Crystal record: Ta4Nb4NiPd3 (I4mm)

This crystal was derived from TaNbPd (P4/nmm) by replacing 25% of the Pd by Ni in an ordered pattern.

The DFT code relaxed the cell in PBEsol, with the DFT code's soft PAW datasets, plane waves to 420 eV, Gaussian smearing of 0.1 eV. A copy was also relaxed with the hybrid HISS, the machine-learned potential MACE-MPA-0 and r2SCAN.

Computing times, on virtual CPUs of a shared AMD EPYC server
Method | k-points | One run
PBEsol | 7×7×7 | 89 s on 1 CPU
r2SCAN | 7×7×7 | 84 s on 1 CPU
HISS | 7×7×7 | 63 s on 16 CPUs
MACE-MPA-0 | n/a | under 1 s on 1 CPU
One run is the wall time to compute the 12-atom cell from scratch, at fixed geometry with those k-points, plus any analysis of its bands, orbitals and charges, which differs between methods.

PBEsol: This metal's shear constants change too much with the k-mesh or smearing to give. The properties listed below are for a state with no moment on Ni. HISS tends to make a metal's bands too wide and its moments too large, so a GGA is often nearer to measurement. HISS is a doubly range-separated hybrid on PBE, with exact exchange only at middle range. The density of states is a broadened average over interpolated bands, and can be 20% or more from the value at the Fermi level itself.

The crystal is tetragonal, I4mm (No. 107), with a = 4.607 Å, c = 18.361 Å. Its sites are Nb 2a (0, 0, 0.0441), 2a (0, 0, 0.5425), 4b (0, 1/2, 0.4580); Ni 2a (0, 0, 0.2057); Pd 2a (0, 0, 0.7086), 4b (0, 1/2, 0.2892); Ta 2a (0, 0, 0.8667), 2a (0, 0, 0.3653), 4b (0, 1/2, 0.1363).

At 0 K, PBEsol finds no imaginary vibration at the zone centre. Its PBEsol energy of mixing from TaNbPd and TaNbNi in the P4/nmm structure is +10 meV/atom.

Property | PBEsol | HISS | MACE-MPA-0 | r2SCAN
Formation energy (eV/atom) | −0.231 | n/a | −0.238 | −0.224
Volume per atom (Å³) | 16.24 | 16.46 | 16.73 | 16.57
Bulk modulus (GPa) | 209 | n/a | 195 | 202
Density of states within 0.4 eV of E_F (states/eV per atom) | 0.78 | 0.61 | n/a | 0.76

It has no band gap in PBEsol, and the states at the Fermi level are mainly Nb d and Ta d. It has none in HISS either.